Computed properties of ScPtP (P-6m2)

This crystal was built from YPtP (P-6m2) by replacing Y by Sc.

Structure relaxed by r2SCAN in our DFT code. Relaxed separately: the hybrid HSE06 (our DFT code) and PBEsol (VASP).

Computing times, on virtual CPUs of a shared AMD EPYC server
Method | k-points | One run
r2SCAN (our DFT code) | 10×10×9 | 20 s on 1 CPU
r2SCAN (VASP) | 10×10×9 | not given
PBEsol (VASP) | 10×10×9 | not given
mBEEF (VASP) | 10×10×9 | not given
r2SCAN+SOC (our DFT code) | 10×10×9 | 32 s on 1 CPU
HSE06 (our DFT code) | 8×8×7 | 32 s on 2 CPUs
RPA@r2SCAN (VASP) | n/a | not given
One run is the wall time to compute the 3-atom cell from scratch, at fixed geometry with those k-points, plus any analysis of its bands, orbitals and charges, which differs between methods. The RPA's time for a cell covers about twenty starts of its program, on the primitive cell and several k-meshes, which count as one run.

A machine-learned potential finds that this structure, once disturbed, distorts and gains at least 32 meV per atom. The formation energy's elemental references include orthorhombic P. HSE06 tends to make a metal's bands too wide and its moments too large, so a GGA is often nearer to measurement. The density of states is a broadened average over interpolated bands, and can be 20% or more from the value at the Fermi level itself.

data_ScPtP
_symmetry_space_group_name_H-M 'P-6m2'
_symmetry_Int_Tables_number 187
_cell_length_a 4.02
_cell_length_b 4.02
_cell_length_c 3.634
_cell_angle_alpha 90
_cell_angle_beta 90
_cell_angle_gamma 120
loop_
_atom_site_label
_atom_site_fract_x
_atom_site_fract_y
_atom_site_fract_z
P1 0.6667 0.3333 0.5
Sc1 0 0 0
Pt1 0.3333 0.6667 0.5

At 0 K, r2SCAN finds no imaginary vibration at the zone centre, though the machine-learned potential PET-OMAD-S finds it unstable, with imaginary vibration in a supercell of 48 atoms (down to 83i cm⁻¹). The RPA's numerical error is about 5 meV per atom in a crystal with a clear gap and 15 in one without, or at times three times that, so it doesn't resolve smaller differences. In RPA@r2SCAN (VASP), at the r2SCAN geometry, this crystal's formation energy from the elements is −1.208 eV/atom.

Property | Method and value
Formation energy (eV/atom) | r2SCAN gives −1.352, HSE06 gives −1.402, PBEsol gives −1.264
Volume per atom (Å³) | r2SCAN gives 16.95, HSE06 gives 16.86, PBEsol gives 16.49
Bulk modulus (GPa) | HSE06 gives 149, PBEsol gives 145
Density of states at E_F (states/eV per atom) | r2SCAN gives 0.38, HSE06 gives 0.31, PBEsol gives 0.41
Shear modulus (GPa) | HSE06 gives 44, PBEsol gives 46
Debye temperature from elasticity (K) | HSE06 gives 291, PBEsol gives 296

It has no band gap in r2SCAN. It has none in HSE06 either.